Magnetic moments of Y6Ni2Cd (Immm)

The starting structure is that of Y6Co2In (Immm), with Co replaced by Ni, and In replaced by Cd.

VASP relaxed the atoms and the lattice in PBE, with PBE PAW potentials (Ni_pv, Y_sv, Cd), a 520 eV cutoff, Gaussian smearing of 0.1 eV and 4×4×4 k-points along the computed cell's own vectors. The spins are collinear and spin–orbit coupling is left out, so no moment has an orbital part. An atom's moment is the part within a sphere round it, so the atoms' moments needn't add up to the cell's.

Computing times, on virtual CPUs of a shared server
Method | k-points | Work | Runs | Total CPU time
PBE (VASP) | 4×4×4 | 1 cell of 18 atoms, relaxed | 4 | 7.4 h
A total includes any relaxation, mostly from another method's geometry, and further runs for band edges, spin states, other properties or references, whose cells and meshes can differ.

The PBE formation energy is against the pure elements, each relaxed by the same method, and has no fitted corrections. In a test on known compounds, such values lay typically 0.05 eV per atom from measured enthalpies, and over 0.18 in one case of ten. It doesn't show whether the crystal is stable against other compounds.

The crystal is orthorhombic (Immm). Its 18-atom cell in POSCAR format:
Y6Ni2Cd
1.0
-4.6652 4.8572 5.0537
4.6652 -4.8572 5.0537
4.6652 4.8572 -5.0537
Ni Y Cd
4 12 2
Direct
0.8523 0 0.8523
0.1477 0 0.1477
0.6212 0.6212 0
0.3788 0.3788 0
0.9341 0.234 0.7001
0.0659 0.766 0.2999
0.5339 0.234 0.2999
0.4661 0.766 0.7001
0.6829 0.2906 0.9735
0.3171 0.7094 0.0265
0.6829 0.7094 0.3923
0.3171 0.2906 0.6077
0.8241 0.6313 0.8072
0.1759 0.3687 0.1928
0.8241 0.0168 0.1928
0.1759 0.9832 0.8072
0 0.5 0.5
0.5 0 0.5

Spin moments in μB, in the same order of atoms:
PBE: 0.00 0.00 0.00 0.00 0.00 0.00 0.00 0.00 0.00 0.00 0.00 0.00 0.00 0.00 0.00 0.00 0.00 0.00

Property | Method and value
Net spin moment of the 18-atom cell | PBE gives 0.00 μB
Formation energy | PBE gives −0.302 eV/atom
Volume | PBE gives 25.45 Å³ per atom

In PBE the state given has no atom with a moment of 0.1 μB or more, and no gap or one of under 0.1 eV. Its spins started with sizes of 1.5 μB on Ni. The crystal was first relaxed from a start with parallel spins, and two other patterns of signs were then tried at that geometry. Both ended with much the same moments as the first. An order that wasn't tried may lie lower. The relaxation kept the symmetry of the atoms and their starting spins. Any distortions of under 0.02 Å were then averaged out.